Relaxed structures: Y2InSn

In Y2InSn, every Sn atom was replaced by Al, Si or Ga. Each began in the structure of Y2InSn, and the atoms and the lattice relaxed within its symmetry.

Y2InSn (Amm2), relaxed in PBEsol (our DFT code):
{"group": "Amm2", "cell": {"a": 4.255, "b": 4.485, "c": 11.286}, "sites": [["In", "2a", 0, 0, 0.2742], ["Sn", "2b", 0.5, 0, 0.4495], ["Y", "2a", 0, 0, 0.9999], ["Y", "2b", 0.5, 0, 0.7261]]}

Y2InSn (Amm2), relaxed in MS1 (VASP):
{"group": "Amm2", "cell": {"a": 4.294, "b": 4.53, "c": 11.407}, "sites": [["In", "2a", 0, 0, 0.2749], ["Sn", "2b", 0.5, 0, 0.4487], ["Y", "2a", 0, 0, 0.0007], ["Y", "2b", 0.5, 0, 0.7255]]}

Y2InAl (Amm2), relaxed in PBEsol (our DFT code):
{"group": "Amm2", "cell": {"a": 4.21, "b": 4.408, "c": 11.21}, "sites": [["Al", "2b", 0.5, 0, 0.4421], ["In", "2a", 0, 0, 0.2844], ["Y", "2a", 0, 0, 0.0023], ["Y", "2b", 0.5, 0, 0.721]]}

Y2InAl (Amm2), relaxed in MS1 (VASP):
{"group": "Amm2", "cell": {"a": 4.223, "b": 4.511, "c": 11.316}, "sites": [["Al", "2b", 0.5, 0, 0.4423], ["In", "2a", 0, 0, 0.2838], ["Y", "2a", 0, 0, 0.0014], ["Y", "2b", 0.5, 0, 0.7223]]}

Y2InSi (Amm2), relaxed in PBEsol (our DFT code):
{"group": "Amm2", "cell": {"a": 4.056, "b": 4.363, "c": 10.942}, "sites": [["In", "2a", 0, 0, 0.2844], ["Si", "2b", 0.5, 0, 0.4469], ["Y", "2a", 0, 0, 0.0002], ["Y", "2b", 0.5, 0, 0.7183]]}

Y2InSi (Amm2), relaxed in MS1 (VASP):
{"group": "Amm2", "cell": {"a": 4.101, "b": 4.42, "c": 11.059}, "sites": [["In", "2a", 0, 0, 0.2839], ["Si", "2b", 0.5, 0, 0.4467], ["Y", "2a", 0, 0, 0.9999], ["Y", "2b", 0.5, 0, 0.7193]]}

Y2InGa (Amm2), relaxed in PBEsol (our DFT code):
{"group": "Amm2", "cell": {"a": 4.133, "b": 4.403, "c": 11.096}, "sites": [["Ga", "2b", 0.5, 0, 0.4467], ["In", "2a", 0, 0, 0.2845], ["Y", "2a", 0, 0, 0.9998], ["Y", "2b", 0.5, 0, 0.7189]]}

Y2InGa (Amm2), relaxed in MS1 (VASP):
{"group": "Amm2", "cell": {"a": 4.194, "b": 4.438, "c": 11.208}, "sites": [["Ga", "2b", 0.5, 0, 0.4459], ["In", "2a", 0, 0, 0.2853], ["Y", "2a", 0, 0, 0.9998], ["Y", "2b", 0.5, 0, 0.7188]]}

Y2InAl (Amm2), held on the lattice of Y2InSn, relaxed in r2SCAN (our DFT code):
{"group": "Amm2", "cell": {"a": 4.296, "b": 4.555, "c": 11.402}, "sites": [["Al", "2b", 0.5, 0, 0.4412], ["In", "2a", 0, 0, 0.2849], ["Y", "2a", 0, 0, 0.9995], ["Y", "2b", 0.5, 0, 0.7242]]}

Y2InAl (Amm2), held on the lattice of Y2InSn, relaxed in PBEsol (our DFT code):
{"group": "Amm2", "cell": {"a": 4.255, "b": 4.485, "c": 11.286}, "sites": [["Al", "2b", 0.5, 0, 0.442], ["In", "2a", 0, 0, 0.2843], ["Y", "2a", 0, 0, 0.0009], ["Y", "2b", 0.5, 0, 0.7226]]}

Y2InAl (Amm2), held on the lattice of Y2InSn, relaxed in MS1 (VASP):
{"group": "Amm2", "cell": {"a": 4.295, "b": 4.53, "c": 11.407}, "sites": [["Al", "2b", 0.5, 0, 0.4414], ["In", "2a", 0, 0, 0.2845], ["Y", "2a", 0, 0, 0.001], ["Y", "2b", 0.5, 0, 0.7229]]}
